Relaxed structures: TaC

Shear strain was applied to TaC between [001] and [110]. The strain is the decrease of the right angle between them, in hundredths of a radian. Only the atoms relaxed in the strained cells.

TaC (Fm-3m), relaxed in r2SCAN-L (VASP):
{"group": "Fm-3m", "cell": {"a": 4.474}, "sites": [["C", "4b", 0, 0, 0.5], ["Ta", "4a", 0, 0, 0]]}

TaC (Fm-3m), relaxed in HSE12s (our DFT code):
{"group": "Fm-3m", "cell": {"a": 4.443}, "sites": [["C", "4b", 0, 0, 0.5], ["Ta", "4a", 0, 0, 0]]}

TaC (Fm-3m), +0.75% shear strain between [001] and [110], relaxed in r2SCAN (our DFT code):
{"group": "C2/m", "cell": {"a": 5.445, "b": 3.155, "c": 3.155, "beta": 124.98}, "sites": [["C", "2d", 0, 0.5, 0.5], ["Ta", "2a", 0, 0, 0]]}

TaC (Fm-3m), +0.75% shear strain between [001] and [110], relaxed in PBEsol (our DFT code):
{"group": "C2/m", "cell": {"a": 5.418, "b": 3.139, "c": 3.139, "beta": 124.98}, "sites": [["C", "2d", 0, 0.5, 0.5], ["Ta", "2a", 0, 0, 0]]}

TaC (Fm-3m), +0.75% shear strain between [001] and [110], relaxed in LDA (VASP):
{"group": "C2/m", "cell": {"a": 5.4, "b": 3.129, "c": 3.129, "beta": 124.98}, "sites": [["C", "2d", 0, 0.5, 0.5], ["Ta", "2a", 0, 0, 0]]}

TaC (Fm-3m), +0.75% shear strain between [001] and [110], relaxed in r2SCAN-L (VASP):
{"group": "C2/m", "cell": {"a": 5.461, "b": 3.164, "c": 3.164, "beta": 124.98}, "sites": [["C", "2d", 0, 0.5, 0.5], ["Ta", "2a", 0, 0, 0]]}

TaC (Fm-3m), +0.75% shear strain between [001] and [110], relaxed in HSE06 (our DFT code):
{"group": "C2/m", "cell": {"a": 5.429, "b": 3.146, "c": 3.146, "beta": 124.98}, "sites": [["C", "2d", 0, 0.5, 0.5], ["Ta", "2a", 0, 0, 0]]}

TaC (Fm-3m), +0.75% shear strain between [001] and [110], relaxed in HSE12s (our DFT code):
{"group": "C2/m", "cell": {"a": 5.422, "b": 3.141, "c": 3.141, "beta": 124.98}, "sites": [["C", "2d", 0, 0.5, 0.5], ["Ta", "2a", 0, 0, 0]]}

TaC (Fm-3m), +1.5% shear strain between [001] and [110], relaxed in r2SCAN (our DFT code):
{"group": "C2/m", "cell": {"a": 5.426, "b": 3.155, "c": 3.155, "beta": 124.69}, "sites": [["C", "2d", 0, 0.5, 0.5], ["Ta", "2a", 0, 0, 0]]}

TaC (Fm-3m), +1.5% shear strain between [001] and [110], relaxed in PBEsol (our DFT code):
{"group": "C2/m", "cell": {"a": 5.399, "b": 3.139, "c": 3.139, "beta": 124.69}, "sites": [["C", "2d", 0, 0.5, 0.5], ["Ta", "2a", 0, 0, 0]]}

TaC (Fm-3m), +1.5% shear strain between [001] and [110], relaxed in LDA (VASP):
{"group": "C2/m", "cell": {"a": 5.381, "b": 3.129, "c": 3.129, "beta": 124.69}, "sites": [["C", "2d", 0, 0.5, 0.5], ["Ta", "2a", 0, 0, 0]]}

TaC (Fm-3m), +1.5% shear strain between [001] and [110], relaxed in r2SCAN-L (VASP):
{"group": "C2/m", "cell": {"a": 5.441, "b": 3.164, "c": 3.164, "beta": 124.69}, "sites": [["C", "2d", 0, 0.5, 0.5], ["Ta", "2a", 0, 0, 0]]}

TaC (Fm-3m), +1.5% shear strain between [001] and [110], relaxed in HSE06 (our DFT code):
{"group": "C2/m", "cell": {"a": 5.41, "b": 3.146, "c": 3.146, "beta": 124.69}, "sites": [["C", "2d", 0, 0.5, 0.5], ["Ta", "2a", 0, 0, 0]]}

TaC (Fm-3m), +1.5% shear strain between [001] and [110], relaxed in HSE12s (our DFT code):
{"group": "C2/m", "cell": {"a": 5.403, "b": 3.141, "c": 3.142, "beta": 124.69}, "sites": [["C", "2d", 0, 0.5, 0.5], ["Ta", "2a", 0, 0, 0]]}

TaC (Fm-3m), +2.25% shear strain between [001] and [110], relaxed in r2SCAN (our DFT code):
{"group": "C2/m", "cell": {"a": 5.407, "b": 3.155, "c": 3.155, "beta": 124.4}, "sites": [["C", "2d", 0, 0.5, 0.5], ["Ta", "2a", 0, 0, 0]]}

TaC (Fm-3m), +2.25% shear strain between [001] and [110], relaxed in PBEsol (our DFT code):
{"group": "C2/m", "cell": {"a": 5.38, "b": 3.139, "c": 3.14, "beta": 124.4}, "sites": [["C", "2d", 0, 0.5, 0.5], ["Ta", "2a", 0, 0, 0]]}

TaC (Fm-3m), +2.25% shear strain between [001] and [110], relaxed in LDA (VASP):
{"group": "C2/m", "cell": {"a": 5.362, "b": 3.129, "c": 3.129, "beta": 124.4}, "sites": [["C", "2d", 0, 0.5, 0.5], ["Ta", "2a", 0, 0, 0]]}

TaC (Fm-3m), +2.25% shear strain between [001] and [110], relaxed in SCAN (VASP):
{"group": "C2/m", "cell": {"a": 5.387, "b": 3.144, "c": 3.144, "beta": 124.4}, "sites": [["C", "2d", 0, 0.5, 0.5], ["Ta", "2a", 0, 0, 0]]}

TaC (Fm-3m), +2.25% shear strain between [001] and [110], relaxed in r2SCAN-L (VASP):
{"group": "C2/m", "cell": {"a": 5.422, "b": 3.164, "c": 3.164, "beta": 124.4}, "sites": [["C", "2d", 0, 0.5, 0.5], ["Ta", "2a", 0, 0, 0]]}

TaC (Fm-3m), +2.25% shear strain between [001] and [110], relaxed in HSE06 (our DFT code):
{"group": "C2/m", "cell": {"a": 5.391, "b": 3.146, "c": 3.146, "beta": 124.4}, "sites": [["C", "2d", 0, 0.5, 0.5], ["Ta", "2a", 0, 0, 0]]}

TaC (Fm-3m), +2.25% shear strain between [001] and [110], relaxed in HSE12s (our DFT code):
{"group": "C2/m", "cell": {"a": 5.383, "b": 3.141, "c": 3.142, "beta": 124.4}, "sites": [["C", "2d", 0, 0.5, 0.5], ["Ta", "2a", 0, 0, 0]]}
